Relaxed structures: CdSn3Se4

In CdSn3Se4, one Sn atom in 12 (site 2 of 2) was replaced by Ge or Bi. All runs used one cell of 32 atoms, in which the atoms and the lattice relaxed.

CdSn3Se4 (P4/mmm), relaxed in PBEsol:
{"group": "P4/mmm", "cell": {"a": 4.162, "c": 11.694}, "sites": [["Cd", "1a", 0, 0, 0], ["Se", "1c", 0.5, 0.5, 0], ["Se", "1d", 0.5, 0.5, 0.5], ["Se", "2g", 0, 0, 0.2415], ["Sn", "1b", 0, 0, 0.5], ["Sn", "2h", 0.5, 0.5, 0.245]]}

Ge substituting for Sn (site 2 of 2) in CdSn3Se4 (P4/mmm), 1 in 12, relaxed in r2SCAN (doubtful: the cells may differ in a second way, such as a distortion that only some of them made, so their differences needn't come from the stated change):
32
Lattice="0 8.7185 -0.092 -8.371 0 0 4.1855 4.2296 11.832" pbc="T T T"
Cd -8.345 0.134 0.008
Cd -4.212 0.134 0.008
Se -2.093 1.833 0.012
Se -6.278 6.719 -0.015
Se -2.093 6.655 0.019
Se -6.278 1.911 0.093
Se -4.299 4.094 2.464
Se 0.114 4.094 2.464
Ge -6.278 2.397 2.587
Sn -2.093 2.25 2.733
Sn -6.278 6.599 2.83
Sn -2.093 6.622 2.833
Se -4.153 8.522 2.89
Se -0.032 8.522 2.89
Sn -4.195 8.771 5.769
Sn 0.009 8.771 5.769
Se -2.093 10.656 5.89
Se 2.093 10.682 5.873
Sn -4.185 4.418 5.989
Sn -0.001 4.418 5.989
Se 2.093 6.31 6.02
Se -2.093 6.342 6.1
Sn 2.093 10.842 8.721
Se -4.184 4.081 8.843
Se -0.001 4.081 8.843
Sn -2.093 10.848 8.752
Sn -2.093 6.518 8.959
Sn 2.093 6.507 8.954
Se -4.188 8.453 9.106
Se 0.002 8.453 9.106
Cd -4.183 9.034 11.718
Cd -0.002 9.034 11.718

Ge substituting for Sn (site 2 of 2) in CdSn3Se4 (P4/mmm), 1 in 12, relaxed in PBEsol:
32
Lattice="0 8.2991 -0.0104 -8.2955 0 0 4.1478 4.1349 11.6395" pbc="T T T"
Cd -8.272 0.062 0
Cd -4.171 0.062 0
Se -6.222 2.084 0.101
Sn -2.074 2.067 2.847
Ge -6.222 2.167 2.798
Se -4.235 4.042 2.802
Se 0.087 4.042 2.802
Sn -6.222 6.228 2.842
Sn -2.074 6.273 2.83
Se -4.16 8.289 2.8
Se 0.012 8.289 2.8
Se -6.222 2.047 5.729
Sn -4.153 4.134 5.789
Sn 0.005 4.134 5.789
Se -6.222 6.198 5.809
Se -2.074 6.195 5.845
Sn -4.159 8.299 5.78
Sn 0.011 8.299 5.78
Se -2.074 10.348 5.804
Sn 2.074 10.364 8.734
Se -4.143 4.12 8.832
Se -0.004 4.12 8.832
Sn -2.074 6.216 8.797
Sn 2.074 6.207 8.777
Se -4.152 8.268 8.824
Se 0.004 8.268 8.824
Sn -2.074 10.357 8.772
Se 2.074 6.205 11.635
Cd 0.012 8.336 11.629
Cd 4.135 8.336 11.629
Se -2.074 10.364 11.63
Se 2.074 10.352 11.623

Bi substituting for Sn (site 2 of 2) in CdSn3Se4 (P4/mmm), 1 in 12, relaxed in r2SCAN:
{"group": "I4mm", "cell": {"a": 8.432, "c": 23.752}, "sites": [["Bi", "2a", 0, 0, 0.3712], ["Cd", "8c", 0.2496, 0.2496, 0.7489], ["Se", "2a", 0, 0, 0.003], ["Se", "2a", 0, 0, 0.2513], ["Se", "2a", 0, 0, 0.5009], ["Se", "2a", 0, 0, 0.7505], ["Se", "4b", 0, 0.5, 0.0026], ["Se", "4b", 0, 0.5, 0.2511], ["Se", "8c", 0.2498, 0.2498, 0.8701], ["Se", "8c", 0.25, 0.25, 0.6283], ["Sn", "2a", 0, 0, 0.1255], ["Sn", "2a", 0, 0, 0.6277], ["Sn", "2a", 0, 0, 0.8703], ["Sn", "4b", 0, 0.5, 0.1268], ["Sn", "4b", 0, 0.5, 0.3708], ["Sn", "8c", 0.2498, 0.2498, 0.0019]]}

Bi substituting for Sn (site 2 of 2) in CdSn3Se4 (P4/mmm), 1 in 12, relaxed in PBEsol:
{"group": "I4mm", "cell": {"a": 8.332, "c": 23.464}, "sites": [["Bi", "2a", 0, 0, 0.3726], ["Cd", "8c", 0.2494, 0.2494, 0.7492], ["Se", "2a", 0, 0, 0.0008], ["Se", "2a", 0, 0, 0.2502], ["Se", "2a", 0, 0, 0.5002], ["Se", "2a", 0, 0, 0.75], ["Se", "4b", 0, 0.5, 0.0005], ["Se", "4b", 0, 0.5, 0.2503], ["Se", "8c", 0.2493, 0.2493, 0.8707], ["Se", "8c", 0.25, 0.25, 0.128], ["Sn", "2a", 0, 0, 0.1263], ["Sn", "2a", 0, 0, 0.628], ["Sn", "2a", 0, 0, 0.8724], ["Sn", "4b", 0, 0.5, 0.1273], ["Sn", "4b", 0, 0.5, 0.3725], ["Sn", "8c", 0.2497, 0.2497, 0.0016]]}
